Relaxed structures: TaSn2S2Se4

In TaSn2S2Se4, one S atom in 8 (next to 3 Ta) was replaced by N or Cl. All runs used one cell of 36 atoms, in which the atoms and the lattice relaxed.

TaSn2S2Se4 (P3m1), relaxed in HSE06+D3(BJ) (our DFT code):
{"group": "P3m1", "cell": {"a": 3.615, "c": 17.709}, "sites": [["S", "1b", "1/3", "2/3", 0.5837], ["S", "1c", "2/3", "1/3", 0.0834], ["Se", "1b", "1/3", "2/3", 0.2452], ["Se", "1b", "1/3", "2/3", 0.9095], ["Se", "1c", "2/3", "1/3", 0.4281], ["Se", "1c", "2/3", "1/3", 0.7509], ["Sn", "1a", 0, 0, 0.0009], ["Sn", "1a", 0, 0, 0.3367], ["Ta", "1a", 0, 0, 0.6616]]}

TaSn2S2Se4 (P3m1), relaxed in rev-vdW-DF2 (CP2K):
{"group": "P3m1", "cell": {"a": 3.721, "c": 18.217}, "sites": [["S", "1b", "1/3", "2/3", 0.5865], ["S", "1c", "2/3", "1/3", 0.0848], ["Se", "1b", "1/3", "2/3", 0.245], ["Se", "1b", "1/3", "2/3", 0.9108], ["Se", "1c", "2/3", "1/3", 0.4278], ["Se", "1c", "2/3", "1/3", 0.7468], ["Sn", "1a", 0, 0, 0.002], ["Sn", "1a", 0, 0, 0.3363], ["Ta", "1a", 0, 0, 0.6601]]}

N substituting for S (next to 3 Ta) in TaSn2S2Se4 (P3m1), 1 in 8, relaxed in r2SCAN+D3(BJ) (our DFT code):
{"group": "P3m1", "cell": {"a": 7.325, "c": 18.401}, "sites": [["N", "1a", 0, 0, 0.6205], ["S", "1c", "2/3", "1/3", 0.081], ["S", "3d", 0.1666, 0.3333, 0.0809], ["S", "3d", 0.5039, 0.0077, 0.5865], ["Se", "1a", 0, 0, 0.2482], ["Se", "1a", 0, 0, 0.9129], ["Se", "1c", "2/3", "1/3", 0.4248], ["Se", "1c", "2/3", "1/3", 0.7385], ["Se", "3d", 0.0012, 0.5006, 0.2487], ["Se", "3d", 0.1656, 0.3312, 0.4254], ["Se", "3d", 0.1694, 0.3388, 0.7454], ["Se", "3d", 0.5002, 0.0004, 0.9129], ["Sn", "1b", "1/3", "2/3", 0.0009], ["Sn", "1b", "1/3", "2/3", 0.3377], ["Sn", "3d", 0.3332, 0.1666, 0.3365], ["Sn", "3d", 0.3333, 0.1666, 0.0011], ["Ta", "1b", "1/3", "2/3", 0.6556], ["Ta", "3d", 0.3038, 0.1519, 0.656]]}

N substituting for S (next to 3 Ta) in TaSn2S2Se4 (P3m1), 1 in 8, relaxed in rVV10 (our DFT code):
{"group": "P3m1", "cell": {"a": 7.479, "c": 18.213}, "sites": [["N", "1a", 0, 0, 0.6196], ["S", "1c", "2/3", "1/3", 0.0842], ["S", "3d", 0.1667, 0.3334, 0.084], ["S", "3d", 0.5037, 0.0074, 0.5861], ["Se", "1a", 0, 0, 0.244], ["Se", "1a", 0, 0, 0.9101], ["Se", "1c", "2/3", "1/3", 0.4271], ["Se", "1c", "2/3", "1/3", 0.7404], ["Se", "3d", 0.0024, 0.5012, 0.2449], ["Se", "3d", 0.1646, 0.3292, 0.4281], ["Se", "3d", 0.1699, 0.3398, 0.7474], ["Se", "3d", 0.5003, 0.0006, 0.9101], ["Sn", "1b", "1/3", "2/3", 0.0012], ["Sn", "1b", "1/3", "2/3", 0.338], ["Sn", "3d", 0.3332, 0.1666, 0.3354], ["Sn", "3d", 0.3333, 0.1666, 0.0017], ["Ta", "1b", "1/3", "2/3", 0.6535], ["Ta", "3d", 0.3005, 0.1502, 0.6561]]}

N substituting for S (next to 3 Ta) in TaSn2S2Se4 (P3m1), 1 in 8, relaxed in r2SCAN+rVV10 (our DFT code):
{"group": "P3m1", "cell": {"a": 7.329, "c": 18.434}, "sites": [["N", "1a", 0, 0, 0.6205], ["S", "1c", "2/3", "1/3", 0.0808], ["S", "3d", 0.1666, 0.3333, 0.0807], ["S", "3d", 0.5037, 0.0075, 0.5866], ["Se", "1a", 0, 0, 0.2484], ["Se", "1a", 0, 0, 0.9127], ["Se", "1c", "2/3", "1/3", 0.4249], ["Se", "1c", "2/3", "1/3", 0.7384], ["Se", "3d", 0.0012, 0.5006, 0.2489], ["Se", "3d", 0.1656, 0.3312, 0.4255], ["Se", "3d", 0.1694, 0.3388, 0.7454], ["Se", "3d", 0.5002, 0.0003, 0.9128], ["Sn", "1b", "1/3", "2/3", 0.0008], ["Sn", "1b", "1/3", "2/3", 0.3378], ["Sn", "3d", 0.3332, 0.1666, 0.3366], ["Sn", "3d", 0.3333, 0.1666, 0.001], ["Ta", "1b", "1/3", "2/3", 0.6555], ["Ta", "3d", 0.3036, 0.1518, 0.656]]}

N substituting for S (next to 3 Ta) in TaSn2S2Se4 (P3m1), 1 in 8, relaxed in HSE06+D3(BJ) (our DFT code):
{"group": "P3m1", "cell": {"a": 7.23, "c": 17.68}, "sites": [["N", "1a", 0, 0, 0.6184], ["S", "1c", "2/3", "1/3", 0.0835], ["S", "3d", 0.1668, 0.3336, 0.0833], ["S", "3d", 0.5042, 0.0084, 0.583], ["Se", "1a", 0, 0, 0.2448], ["Se", "1a", 0, 0, 0.9092], ["Se", "1c", "2/3", "1/3", 0.4279], ["Se", "1c", "2/3", "1/3", 0.742], ["Se", "3d", 0.0025, 0.5012, 0.2458], ["Se", "3d", 0.1648, 0.3295, 0.429], ["Se", "3d", 0.1689, 0.3379, 0.7496], ["Se", "3d", 0.5003, 0.0007, 0.9092], ["Sn", "1b", "1/3", "2/3", 0.0002], ["Sn", "1b", "1/3", "2/3", 0.339], ["Sn", "3d", 0.3332, 0.1666, 0.3364], ["Sn", "3d", 0.3332, 0.1666, 0.0007], ["Ta", "1b", "1/3", "2/3", 0.6571], ["Ta", "3d", 0.3055, 0.1528, 0.6557]]}

N substituting for S (next to 3 Ta) in TaSn2S2Se4 (P3m1), 1 in 8, relaxed in rev-vdW-DF2 (CP2K):
{"group": "P3m1", "cell": {"a": 7.442, "c": 18.138}, "sites": [["N", "1a", 0, 0, 0.6183], ["S", "1c", "2/3", "1/3", 0.0848], ["S", "3d", 0.1668, 0.3335, 0.0845], ["S", "3d", 0.5034, 0.0068, 0.5866], ["Se", "1a", 0, 0, 0.2446], ["Se", "1a", 0, 0, 0.9099], ["Se", "1c", "2/3", "1/3", 0.4282], ["Se", "1c", "2/3", "1/3", 0.7382], ["Se", "3d", 0.0025, 0.5012, 0.2456], ["Se", "3d", 0.1645, 0.3291, 0.4292], ["Se", "3d", 0.1699, 0.3397, 0.7458], ["Se", "3d", 0.5004, 0.0007, 0.9098], ["Sn", "1b", "1/3", "2/3", 0.0009], ["Sn", "1b", "1/3", "2/3", 0.339], ["Sn", "3d", 0.3332, 0.1666, 0.3362], ["Sn", "3d", 0.3332, 0.1666, 0.0016], ["Ta", "1b", "1/3", "2/3", 0.6516], ["Ta", "3d", 0.298, 0.149, 0.6555]]}

Cl substituting for S (next to 3 Ta) in TaSn2S2Se4 (P3m1), 1 in 8, relaxed in r2SCAN+D3(BJ) (our DFT code):
{"group": "P3m1", "cell": {"a": 7.377, "c": 18.434}, "sites": [["Cl", "1a", 0, 0, 0.5962], ["S", "1c", "2/3", "1/3", 0.0807], ["S", "3d", 0.0076, 0.5038, 0.5844], ["S", "3d", 0.166, 0.3321, 0.0813], ["Se", "1a", 0, 0, 0.2476], ["Se", "1a", 0, 0, 0.9138], ["Se", "1c", "2/3", "1/3", 0.4229], ["Se", "1c", "2/3", "1/3", 0.7612], ["Se", "3d", 0.0006, 0.5003, 0.2479], ["Se", "3d", 0.0024, 0.5012, 0.9147], ["Se", "3d", 0.165, 0.33, 0.7405], ["Se", "3d", 0.1664, 0.3327, 0.4233], ["Sn", "1b", "1/3", "2/3", 0.0031], ["Sn", "1b", "1/3", "2/3", 0.3359], ["Sn", "3d", 0.3332, 0.1666, 0.3353], ["Sn", "3d", 0.3332, 0.1666, 0.0015], ["Ta", "1b", "1/3", "2/3", 0.6696], ["Ta", "3d", 0.3968, 0.1984, 0.6608]]}

Cl substituting for S (next to 3 Ta) in TaSn2S2Se4 (P3m1), 1 in 8, relaxed in rVV10 (our DFT code):
{"group": "P3m1", "cell": {"a": 7.531, "c": 18.261}, "sites": [["Cl", "1a", 0, 0, 0.5952], ["S", "1c", "2/3", "1/3", 0.084], ["S", "3d", 0.0069, 0.5034, 0.5834], ["S", "3d", 0.1658, 0.3315, 0.0848], ["Se", "1a", 0, 0, 0.2434], ["Se", "1a", 0, 0, 0.9111], ["Se", "1c", "2/3", "1/3", 0.4249], ["Se", "1c", "2/3", "1/3", 0.7635], ["Se", "3d", 0.0009, 0.5005, 0.2437], ["Se", "3d", 0.0037, 0.5018, 0.9124], ["Se", "3d", 0.165, 0.33, 0.7424], ["Se", "3d", 0.1663, 0.3326, 0.4256], ["Sn", "1b", "1/3", "2/3", 0.0048], ["Sn", "1b", "1/3", "2/3", 0.3351], ["Sn", "3d", 0.3332, 0.1666, 0.0022], ["Sn", "3d", 0.3332, 0.1666, 0.3343], ["Ta", "1b", "1/3", "2/3", 0.6715], ["Ta", "3d", 0.3981, 0.1991, 0.6602]]}

Cl substituting for S (next to 3 Ta) in TaSn2S2Se4 (P3m1), 1 in 8, relaxed in r2SCAN+rVV10 (our DFT code):
{"group": "P3m1", "cell": {"a": 7.38, "c": 18.467}, "sites": [["Cl", "1a", 0, 0, 0.5964], ["S", "1c", "2/3", "1/3", 0.0805], ["S", "3d", 0.0076, 0.5038, 0.5845], ["S", "3d", 0.166, 0.3321, 0.0811], ["Se", "1a", 0, 0, 0.2477], ["Se", "1a", 0, 0, 0.9137], ["Se", "1c", "2/3", "1/3", 0.423], ["Se", "1c", "2/3", "1/3", 0.7612], ["Se", "3d", 0.0005, 0.5002, 0.248], ["Se", "3d", 0.0024, 0.5012, 0.9145], ["Se", "3d", 0.165, 0.33, 0.7405], ["Se", "3d", 0.1664, 0.3328, 0.4233], ["Sn", "1b", "1/3", "2/3", 0.003], ["Sn", "1b", "1/3", "2/3", 0.3359], ["Sn", "3d", 0.3332, 0.1666, 0.0014], ["Sn", "3d", 0.3332, 0.1666, 0.3354], ["Ta", "1b", "1/3", "2/3", 0.6696], ["Ta", "3d", 0.3969, 0.1985, 0.6608]]}

Cl substituting for S (next to 3 Ta) in TaSn2S2Se4 (P3m1), 1 in 8, relaxed in HSE06+D3(BJ) (our DFT code):
{"group": "P3m1", "cell": {"a": 7.278, "c": 17.731}, "sites": [["Cl", "1a", 0, 0, 0.5954], ["S", "1c", "2/3", "1/3", 0.0828], ["S", "3d", 0.0084, 0.5042, 0.5812], ["S", "3d", 0.1655, 0.3311, 0.0837], ["Se", "1a", 0, 0, 0.2443], ["Se", "1a", 0, 0, 0.9099], ["Se", "1c", "2/3", "1/3", 0.4259], ["Se", "1c", "2/3", "1/3", 0.765], ["Se", "3d", 0.001, 0.5005, 0.2447], ["Se", "3d", 0.0039, 0.5019, 0.9112], ["Se", "3d", 0.1649, 0.3299, 0.7447], ["Se", "3d", 0.1661, 0.3321, 0.4265], ["Sn", "1b", "1/3", "2/3", 0.0036], ["Sn", "1b", "1/3", "2/3", 0.3362], ["Sn", "3d", 0.3332, 0.1666, 0.3352], ["Sn", "3d", 0.3332, 0.1666, 0.0008], ["Ta", "1b", "1/3", "2/3", 0.6687], ["Ta", "3d", 0.394, 0.197, 0.6614]]}

Cl substituting for S (next to 3 Ta) in TaSn2S2Se4 (P3m1), 1 in 8, relaxed in rev-vdW-DF2 (CP2K):
{"group": "P3m1", "cell": {"a": 7.487, "c": 18.215}, "sites": [["Cl", "1a", 0, 0, 0.595], ["S", "1c", "2/3", "1/3", 0.0845], ["S", "3d", 0.0067, 0.5034, 0.5838], ["S", "3d", 0.1657, 0.3314, 0.0853], ["Se", "1a", 0, 0, 0.2439], ["Se", "1a", 0, 0, 0.9109], ["Se", "1c", "2/3", "1/3", 0.4257], ["Se", "1c", "2/3", "1/3", 0.762], ["Se", "3d", 0.0008, 0.5004, 0.2441], ["Se", "3d", 0.0037, 0.5018, 0.9121], ["Se", "3d", 0.1651, 0.3301, 0.741], ["Se", "3d", 0.1663, 0.3326, 0.4263], ["Sn", "1b", "1/3", "2/3", 0.0047], ["Sn", "1b", "1/3", "2/3", 0.3357], ["Sn", "3d", 0.3333, 0.1666, 0.3349], ["Sn", "3d", 0.3333, 0.1667, 0.002], ["Ta", "1b", "1/3", "2/3", 0.67], ["Ta", "3d", 0.3973, 0.1987, 0.6597]]}
